Relaxed structures from a DFT study of Zn on Al's site in AlAs (F-43m)

They can include metastable forms, forms that only their symmetry keeps from distorting, and reference structures, such as a clean host or a free molecule. Many lattices were held, and may come from another functional.

A supercell with the defect (31 Al, 32 As and 1 Zn atoms, charge -1), relaxed in r2SCAN:
64
Lattice="0 11.3537 0 -11.3537 0 0 0 0 11.3537" pbc="T T T"
Al -5.677 0 0
Zn 0.001 0.001 0
Al -8.528 2.826 0.024
Al -5.676 5.677 -0.001
Al 0 5.677 0
Al -2.825 8.529 0.024
As -9.937 1.416 1.417
As -4.251 1.418 1.419
As -1.419 4.25 1.419
As -7.093 4.261 1.418
As -9.936 7.103 1.419
As -4.261 7.092 1.418
As -7.104 9.935 1.419
As -1.417 9.937 1.417
Al -8.528 0.024 2.825
Al -11.329 2.826 2.825
Al -5.675 2.835 2.834
Al -8.519 5.679 2.834
Al -2.834 5.675 2.834
Al -5.678 8.52 2.834
Al -0.024 8.529 2.825
Al -2.825 11.33 2.825
As -7.093 1.418 4.261
As -1.419 1.418 4.251
As -9.936 4.261 4.262
As -4.257 4.256 4.257
As -7.098 7.097 4.257
As -1.418 7.092 4.261
As -9.936 9.935 4.251
As -4.262 9.935 4.262
Al -5.676 0 5.676
Al 0 0 5.677
Al -8.519 2.835 5.678
Al -2.834 2.835 5.675
Al -5.676 5.677 5.676
Al 0 5.677 5.676
Al -8.519 8.52 5.675
Al -2.834 8.52 5.678
As -9.936 1.418 7.104
As -4.261 1.418 7.093
As -7.098 4.256 7.098
As -1.418 4.261 7.093
As -9.936 7.092 7.093
As -4.257 7.097 7.098
As -7.093 9.935 7.093
As -1.419 9.935 7.104
Al -2.825 0.024 8.528
Al -5.678 2.835 8.519
Al -0.024 2.826 8.528
Al -8.519 5.676 8.519
Al -2.834 5.679 8.519
Al -11.329 8.529 8.528
Al -5.675 8.52 8.519
Al -8.528 11.33 8.528
As -7.104 1.418 9.936
As -1.417 1.416 9.938
As -9.936 4.25 9.936
As -4.261 4.261 9.936
As -7.093 7.092 9.936
As -1.419 7.103 9.936
As -9.938 9.937 9.938
As -4.251 9.935 9.936
Al -2.825 2.826 11.329
Al -8.528 8.529 11.329

A supercell with the defect (107 Al, 108 As and 1 Zn atoms, charge -1), relaxed in r2SCAN:
216
Lattice="0 17.0306 0 -17.0306 0 0 0 0 17.0306" pbc="T T T"
Al -11.365 0 0
Al -5.665 0 0
Zn 0 0 0
Al -14.207 2.824 0.026
Al -8.515 2.836 0
Al -11.353 5.678 0.002
Al 0 5.665 0
Al -14.194 8.515 0
Al -8.515 8.515 0
Al -2.836 8.516 0
Al -5.678 11.353 0.002
Al 0 11.366 0
Al -8.515 14.194 0
Al -2.824 14.207 0.025
As -15.614 1.416 1.417
As -9.937 1.418 1.419
As -4.247 1.418 1.418
As -1.418 4.247 1.418
As -12.768 4.263 1.417
As -7.095 4.256 1.42
As -15.612 7.094 1.419
As -9.933 7.098 1.42
As -4.257 7.095 1.42
As -12.774 9.935 1.42
As -7.098 9.933 1.42
As -1.418 9.937 1.418
As -15.612 12.784 1.418
As -9.935 12.774 1.42
As -4.263 12.768 1.417
As -12.783 15.612 1.418
As -7.094 15.612 1.418
As -1.416 15.614 1.417
Al -14.206 0.026 2.824
Al -8.515 0 2.836
Al -17.004 2.825 2.824
Al -11.357 2.839 2.839
Al -5.668 2.832 2.831
Al -14.191 5.673 2.839
Al -8.514 5.675 2.838
Al -2.831 5.669 2.831
Al -11.355 8.516 2.838
Al -5.675 8.515 2.838
Al 0 8.516 2.836
Al -14.199 11.362 2.831
Al -8.516 11.355 2.838
Al -2.838 11.358 2.838
Al -11.362 14.199 2.831
Al -5.673 14.192 2.839
Al -0.025 14.207 2.824
Al -2.824 17.005 2.824
As -1.418 1.418 4.247
As -15.612 15.613 4.247
As -12.767 1.417 4.264
As -7.095 1.42 4.257
As -15.614 4.263 4.264
As -9.934 4.258 4.258
As -4.256 4.256 4.256
As -12.773 7.097 4.258
As -7.096 7.096 4.258
As -1.42 7.095 4.257
As -15.611 9.936 4.257
As -9.935 9.935 4.258
As -4.258 9.934 4.258
As -12.775 12.775 4.256
As -7.097 12.773 4.258
As -1.417 12.768 4.263
As -9.935 15.611 4.257
As -4.263 15.614 4.263
Al -11.352 0.002 5.678
Al 0 0 5.665
Al -14.192 2.839 5.673
Al -8.514 2.838 5.675
Al -2.831 2.832 5.668
Al -17.029 5.678 5.678
Al -11.354 5.676 5.677
Al -5.674 5.674 5.674
Al -14.193 8.516 5.675
Al -8.515 8.515 5.676
Al -2.838 8.515 5.675
Al -11.356 11.357 5.674
Al -5.676 11.354 5.676
Al -0.002 11.353 5.678
Al -14.199 14.199 5.668
Al -8.516 14.193 5.675
Al -2.838 14.192 5.673
Al -5.678 17.029 5.678
As -15.612 1.418 7.094
As -9.933 1.42 7.098
As -4.257 1.42 7.095
As -12.773 4.258 7.097
As -7.096 4.258 7.096
As -1.42 4.257 7.095
As -15.611 7.098 7.098
As -9.934 7.096 7.096
As -4.258 7.096 7.096
As -12.773 9.935 7.096
As -7.096 9.934 7.096
As -1.42 9.933 7.098
As -15.611 12.774 7.095
As -9.935 12.773 7.096
As -4.258 12.773 7.097
As -12.774 15.611 7.095
As -7.098 15.611 7.098
As -1.418 15.612 7.094
Al -14.194 0 8.515
Al -8.515 0 8.515
Al -2.836 0 8.515
Al -11.355 2.838 8.516
Al -5.675 2.838 8.514
Al 0 2.836 8.515
Al -14.193 5.675 8.516
Al -8.515 5.676 8.515
Al -2.838 5.675 8.514
Al -11.355 8.515 8.515
Al -5.676 8.515 8.515
Al 0 8.515 8.515
Al -14.193 11.355 8.514
Al -8.515 11.355 8.515
Al -2.838 11.355 8.516
Al -11.355 14.193 8.514
Al -5.675 14.193 8.516
Al 0 14.194 8.515
As -12.774 1.419 9.936
As -7.098 1.42 9.933
As -1.419 1.418 9.937
As -15.611 4.256 9.936
As -9.935 4.258 9.935
As -4.258 4.258 9.934
As -12.773 7.095 9.935
As -7.096 7.096 9.934
As -1.42 7.098 9.933
As -15.611 9.932 9.933
As -9.934 9.934 9.934
As -4.258 9.935 9.935
As -12.773 12.772 9.934
As -7.096 12.773 9.935
As -1.42 12.774 9.935
As -15.612 15.612 9.937
As -9.933 15.61 9.933
As -4.257 15.611 9.935
Al -5.678 0.002 11.352
Al 0 0 11.365
Al -14.199 2.831 11.362
Al -8.516 2.838 11.355
Al -2.839 2.839 11.357
Al -11.357 5.674 11.357
Al -5.677 5.676 11.354
Al -0.002 5.678 11.353
Al -14.193 8.514 11.355
Al -8.515 8.515 11.355
Al -2.838 8.516 11.355
Al -17.029 11.353 11.352
Al -11.354 11.354 11.354
Al -5.674 11.357 11.356
Al -14.191 14.191 11.357
Al -8.514 14.193 11.355
Al -2.831 14.199 11.362
Al -11.353 17.028 11.353
As -15.613 1.418 12.784
As -9.936 1.419 12.774
As -4.264 1.417 12.768
As -12.775 4.255 12.775
As -7.097 4.258 12.773
As -1.417 4.263 12.768
As -15.611 7.095 12.774
As -9.935 7.095 12.773
As -4.258 7.097 12.773
As -12.773 9.933 12.773
As -7.096 9.935 12.773
As -1.42 9.935 12.774
As -15.614 12.767 12.768
As -9.934 12.772 12.773
As -4.256 12.775 12.775
As -12.768 15.613 12.768
As -7.095 15.611 12.774
As -1.418 15.612 12.783
Al -8.515 0 14.194
Al -2.824 0.026 14.206
Al -11.362 2.831 14.199
Al -5.673 2.839 14.192
Al -0.026 2.824 14.207
Al -14.199 5.668 14.199
Al -8.516 5.675 14.193
Al -2.839 5.673 14.191
Al -11.355 8.514 14.193
Al -5.675 8.516 14.193
Al 0 8.515 14.194
Al -14.192 11.357 14.191
Al -8.514 11.355 14.193
Al -2.831 11.362 14.199
Al -17.004 14.207 14.206
Al -11.357 14.191 14.191
Al -5.668 14.199 14.199
Al -14.207 17.004 14.207
As -12.784 1.418 15.613
As -7.094 1.418 15.612
As -1.417 1.416 15.614
As -15.613 4.247 15.613
As -9.936 4.256 15.611
As -4.264 4.263 15.614
As -12.774 7.095 15.611
As -7.098 7.098 15.611
As -1.419 7.094 15.612
As -15.612 9.937 15.612
As -9.933 9.932 15.611
As -4.257 9.936 15.611
As -12.768 12.767 15.614
As -7.095 12.774 15.611
As -1.418 12.784 15.612
As -15.614 15.614 15.614
As -9.937 15.612 15.612
As -4.247 15.613 15.612
Al -2.824 2.825 17.004
Al -5.678 5.678 17.029
Al -11.352 11.353 17.029
Al -14.206 14.206 17.004

A supercell with the defect (31 Al, 32 As and 1 Zn atoms, charge -1), relaxed in HSE06 with r2SCAN's correction to the forces for the k-mesh:
64
Lattice="0 11.3524 0 -11.3524 0 0 0 0 11.3524" pbc="T T T"
Zn -11.35 0.002 -0.001
Al -5.676 0 0
Al -8.524 2.828 0.024
Al -5.676 5.677 -0.001
Al 0 5.676 0
Al -2.827 8.526 0.025
As -9.931 1.422 1.423
As -4.251 1.417 1.419
As -1.419 4.249 1.419
As -7.091 4.262 1.419
As -9.935 7.102 1.419
As -4.262 7.09 1.419
As -7.103 9.934 1.418
As -1.422 9.931 1.422
Al -8.525 0.025 2.827
Al -11.327 2.827 2.827
Al -5.674 2.835 2.834
Al -8.518 5.678 2.833
Al -2.834 5.674 2.834
Al -5.678 8.519 2.834
Al -0.025 8.526 2.827
Al -2.827 11.328 2.827
As -7.091 1.418 4.262
As -1.419 1.417 4.251
As -9.935 4.261 4.262
As -4.257 4.256 4.257
As -7.097 7.096 4.257
As -1.419 7.09 4.262
As -9.935 9.934 4.25
As -4.262 9.933 4.262
Al -5.676 0.001 5.676
Al 0 0 5.676
Al -8.518 2.835 5.678
Al -2.834 2.835 5.674
Al -5.676 5.677 5.676
Al 0.001 5.677 5.676
Al -8.518 8.519 5.674
Al -2.834 8.519 5.678
As -9.935 1.418 7.103
As -4.262 1.418 7.092
As -7.097 4.256 7.097
As -1.419 4.261 7.091
As -9.935 7.091 7.091
As -4.257 7.096 7.097
As -7.091 9.934 7.091
As -1.419 9.934 7.103
Al -2.827 0.025 8.525
Al -5.678 2.835 8.518
Al -0.024 2.828 8.524
Al -8.518 5.675 8.518
Al -2.834 5.678 8.518
Al -11.327 8.526 8.525
Al -5.674 8.519 8.518
Al -8.524 11.328 8.524
As -7.103 1.418 9.935
As -1.422 1.421 9.931
As -9.935 4.249 9.935
As -4.262 4.261 9.935
As -7.091 7.09 9.935
As -1.419 7.102 9.935
As -9.931 9.93 9.931
As -4.25 9.934 9.935
Al -2.827 2.827 11.327
Al -8.525 8.525 11.327

A supercell with the defect (31 Al, 32 As and 1 Zn atoms, charge -1), relaxed in PBEsol with r2SCAN's correction to the forces for the k-mesh:
64
Lattice="0 11.3638 0 -11.3638 0 0 0 0 11.3638" pbc="T T T"
Al -5.682 0 0
Al -8.537 2.827 0.026
Al -5.681 5.683 0
Al 0 5.681 0
Al -2.825 8.538 0.025
As -9.955 1.409 1.411
As -4.254 1.419 1.42
As -7.1 4.264 1.419
As -1.42 4.252 1.42
As -9.945 7.11 1.42
As -4.264 7.1 1.419
As -7.112 9.944 1.42
As -1.408 9.956 1.408
Al -8.536 0.026 2.827
Al -11.338 2.827 2.827
Al -5.68 2.837 2.836
Al -8.526 5.684 2.836
Al -2.836 5.681 2.836
Al -5.683 8.528 2.836
Al -0.025 8.538 2.826
Al -2.826 11.339 2.826
As -7.1 1.419 4.265
As -1.42 1.419 4.254
As -9.945 4.264 4.265
As -4.261 4.26 4.26
As -7.104 7.103 4.26
As -1.419 7.1 4.264
As -9.945 9.944 4.254
As -4.264 9.945 4.264
Al -5.681 0 5.681
Al 0 0 5.682
Al -8.527 2.837 5.684
Al -2.836 2.837 5.68
Al -5.682 5.682 5.681
Al 0 5.683 5.681
Al -8.526 8.527 5.68
Al -2.836 8.528 5.683
As -9.945 1.418 7.112
As -4.265 1.419 7.1
As -7.104 4.26 7.104
As -1.419 4.264 7.1
As -9.945 7.099 7.1
As -4.26 7.103 7.104
As -7.1 9.944 7.1
As -1.42 9.944 7.112
Al -2.827 0.026 8.536
Al -5.684 2.837 8.527
Al -0.026 2.827 8.537
Al -8.527 5.68 8.527
Al -2.836 5.684 8.526
Al -11.338 8.537 8.537
Al -5.68 8.527 8.526
Al -8.537 11.338 8.537
As -7.112 1.418 9.945
As -9.945 4.251 9.945
As -4.265 4.264 9.945
As -7.1 7.099 9.945
As -1.42 7.11 9.945
As -4.254 9.944 9.945
As -1.411 1.408 9.955
As -9.955 9.953 9.955
Al -2.827 2.827 11.338
Al -8.536 8.537 11.338
Zn -11.361 0.002 11.363
